Relaxed structures: GaAlP2

In GaAlP2, one Ga atom in 9 (site 2 of 3) was replaced by Cd or In. All runs used one cell of 36 atoms, in which the atoms and the lattice relaxed.

GaAlP2 (P3m1), relaxed in PBEsol (VASP):
{"group": "P3m1", "cell": {"a": 3.845, "c": 19.002}, "sites": [["Al", "1b", "1/3", "2/3", 0.1665], ["Al", "1b", "1/3", "2/3", 0.8332], ["Al", "1c", "2/3", "1/3", 0.3337], ["Ga", "1b", "1/3", "2/3", 0.5001], ["Ga", "1c", "2/3", "1/3", 0.6662], ["Ga", "1c", "2/3", "1/3", 0.9994], ["P", "1b", "1/3", "2/3", 0.0415], ["P", "1b", "1/3", "2/3", 0.3757], ["P", "1b", "1/3", "2/3", 0.7081], ["P", "1c", "2/3", "1/3", 0.2087], ["P", "1c", "2/3", "1/3", 0.5418], ["P", "1c", "2/3", "1/3", 0.8751]]}

Cd substituting for Ga (site 2 of 3) in GaAlP2 (P3m1), 1 in 9, relaxed in PBEsol (VASP):
{"group": "P31m", "cell": {"a": 6.67, "c": 19.141}, "sites": [["Al", "1a", 0, 0, 0.6659], ["Al", "2b", "1/3", "2/3", 0.6685], ["Al", "3c", 0, 0.3317, 0.8335], ["Al", "3c", 0, 0.3383, 0.1651], ["Cd", "1a", 0, 0, 0.3338], ["Ga", "1a", 0, 0, 0.0019], ["Ga", "2b", "1/3", "2/3", 0.3352], ["Ga", "2b", "1/3", "2/3", 0.9983], ["Ga", "3c", 0, 0.3331, 0.5024], ["P", "1a", 0, 0, 0.1258], ["P", "1a", 0, 0, 0.4638], ["P", "1a", 0, 0, 0.7904], ["P", "2b", "1/3", "2/3", 0.1214], ["P", "2b", "1/3", "2/3", 0.4589], ["P", "2b", "1/3", "2/3", 0.7925], ["P", "3c", 0, 0.3313, 0.9577], ["P", "3c", 0, 0.3359, 0.626], ["P", "3c", 0, 0.3532, 0.2883]]}

In substituting for Ga (site 2 of 3) in GaAlP2 (P3m1), 1 in 9, relaxed in PBEsol (VASP):
{"group": "P31m", "cell": {"a": 6.691, "c": 19.077}, "sites": [["Al", "1a", 0, 0, 0.334], ["Al", "2b", "1/3", "2/3", 0.332], ["Al", "3c", 0, 0.6631, 0.8353], ["Al", "3c", 0, 0.6679, 0.1666], ["Ga", "1a", 0, 0, 0.9987], ["Ga", "2b", "1/3", "2/3", 0.0013], ["Ga", "2b", "1/3", "2/3", 0.6658], ["Ga", "3c", 0, 0.6638, 0.4981], ["In", "1a", 0, 0, 0.6668], ["P", "1a", 0, 0, 0.2092], ["P", "1a", 0, 0, 0.5348], ["P", "1a", 0, 0, 0.8742], ["P", "2b", "1/3", "2/3", 0.2076], ["P", "2b", "1/3", "2/3", 0.5413], ["P", "2b", "1/3", "2/3", 0.8776], ["P", "3c", 0, 0.647, 0.711], ["P", "3c", 0, 0.6647, 0.3741], ["P", "3c", 0, 0.6681, 0.042]]}
